Cu2Al2HfSnO8 (Imm2)

This crystal was built from CuInSnO4 (Imma; itself made from Zn2SnO4 by substitution) by replacing 50% of the Sn by Hf in an ordered pattern, then replacing In by Al.

We optimised the atoms and lattice with plane-wave r2SCAN in VASP, keeping the symmetry. For comparison we relaxed it with PBEsol (VASP) and the machine-learned potential SevenNet-l3i5.

Computing times, on virtual CPUs of a shared Intel Xeon server
Method | k-points | One run
r2SCAN (VASP) | 7×7×7 | 8.4 min on 16 CPUs
PBEsol (VASP) | 7×7×7 | 3.1 min on 8 CPUs
MS2 (VASP) | 7×7×7 | 31 min on 8 CPUs
SevenNet-l3i5 | n/a | 1 s on 1 CPU
One run is the wall time to compute the 14-atom cell from scratch, at fixed geometry with those k-points, plus any analysis of its bands, orbitals and charges, which differs between methods.

r2SCAN often misses the gap of magnetic compounds like this one. The density of states is a broadened average over interpolated bands, and can be 20% or more from the value at the Fermi level itself. The spins were started parallel, and another order may lie lower.

data_Cu2Al2HfSnO8
_symmetry_space_group_name_H-M 'Imm2'
_symmetry_Int_Tables_number 44
_cell_length_a 5.85
_cell_length_b 5.88
_cell_length_c 8.983
_cell_angle_alpha 90
_cell_angle_beta 90
_cell_angle_gamma 90
loop_
_atom_site_label
_atom_site_fract_x
_atom_site_fract_y
_atom_site_fract_z
O1 0.2221 0 0.9901
O2 0 0.2522 0.2131
O3 0.2804 0 0.5036
O4 0 0.2634 0.7874
Cu1 0.2435 0 0.2562
Al1 0 0.2489 0.999
Hf1 0 0.5 0.3576
Sn1 0 0 0.6435

Formation energy (eV/atom): r2SCAN gives −2.239, PBEsol gives −2.087, SevenNet-l3i5 gives −1.986
Spin moment per atom (μB): r2SCAN gives 0.03, PBEsol gives 0.03
Volume per atom (Å³): r2SCAN gives 11.03, PBEsol gives 11.02, SevenNet-l3i5 gives 11.38
Density of states within 0.4 eV of E_F (states/eV per atom): r2SCAN gives 0.24, PBEsol gives 0.29

It has no band gap in r2SCAN, and the states at the Fermi level are mainly Cu d.

At 0 K, SevenNet-l3i5 finds almost no stiffness against one strain.